Crystal record: BaNi2Ge2O8 (P-3)

The starting structure is that of BaAl2Si2O8 (P-3), with Al replaced by Ni, and Si replaced by Ge.

VASP relaxed the atoms and the lattice in PBE+U, with PBE PAW potentials (O, Ni_pv, Ge_d, Ba_sv_GW), a 520 eV cutoff, Gaussian smearing of 0.05 eV, U = 6.2 eV on Ni d and 5×5×3 k-points along the computed cell's own vectors. r2SCAN was run once at that geometry, with no U, from the same starting spins. The spins are collinear and spin–orbit coupling is left out, so no moment has an orbital part. An atom's moment is the part within a sphere round it, so the atoms' moments needn't add up to the cell's. In a test, such moments on V to Ni lay typically 0.2 to 0.4 μB from measured ordered moments. In a test, a search of spin orders like the one below ended with antiparallel spins for three in four known antiferromagnets, and with parallel ones for seven in eight ferromagnets.

Computing times, on virtual CPUs of a shared Intel Xeon server
Method | k-points | Work | Runs | Total CPU time
PBE+U (VASP) | 5×5×3 | 1 cell of 13 atoms, relaxed | 16 | 6.5 h
r2SCAN (VASP) | 5×5×3 | 1 cell of 13 atoms, fixed geometry | 1 | 21 min
A total includes any relaxation, mostly from another method's geometry, and further runs for band edges, spin states, other properties or references, whose cells and meshes can differ.

The PBE+U formation energy is against the pure elements, each relaxed by the same method but with no U on Ni. It includes the fitted corrections of Wang et al. (2021) that the Materials Project uses: −0.687 eV for each O and −2.541 eV for each Ni. In a test on known compounds, such values lay typically 0.05 eV per atom from measured enthalpies, and over 0.18 in one case of ten. It doesn't show whether the crystal is stable against other compounds.

Property | Method and value
Net spin moment of the 13-atom cell | PBE+U gives 0.00 μB, r2SCAN gives 0.00 μB
Formation energy | PBE+U gives −1.821 eV/atom
Volume | PBE+U gives 16.62 Å³ per atom

In PBE+U the state given has antiparallel spins that cancel, and a gap at the computed k-points. Its spins started with sizes of 3 μB on Ni. The crystal was first relaxed from a start with parallel spins, and two other patterns of signs were then tried at that geometry. The lower lay 6 meV per atom of Ni below the first state, so it was relaxed in its turn and is the one given. The first had parallel spins, with a net moment of 6.00 μB for this cell. So small a difference leaves the true order open. The relaxation kept the symmetry of the atoms and their starting spins. Any distortions of under 0.02 Å were then averaged out.

The crystal is trigonal (P-3). Its 13-atom cell in extended XYZ format, in Å:
13
Lattice="5.4999 0 0 -2.75 4.7631 0 0 0 8.2497" pbc="T T T"
O 2.75 1.588 4.065
O 0 3.175 4.185
O 0.563 4.73 6.589
O 1.065 1.911 6.589
O -1.627 2.885 6.589
O 2.187 0.033 1.661
O 1.685 2.852 1.661
O 4.377 1.878 1.661
Ni 2.75 1.588 5.841
Ni 0 3.175 2.409
Ge 2.75 1.588 2.332
Ge 0 3.175 5.918
Ba 0 0 0

Spin moments in μB, in the same order of atoms:
PBE+U: 0.19 −0.19 0.14 0.14 0.14 −0.14 −0.14 −0.14 2.12 −2.12 0.01 −0.01 0.00
r2SCAN: 0.22 −0.22 0.17 0.17 0.17 −0.17 −0.17 −0.17 1.98 −1.98 0.02 −0.02 0.00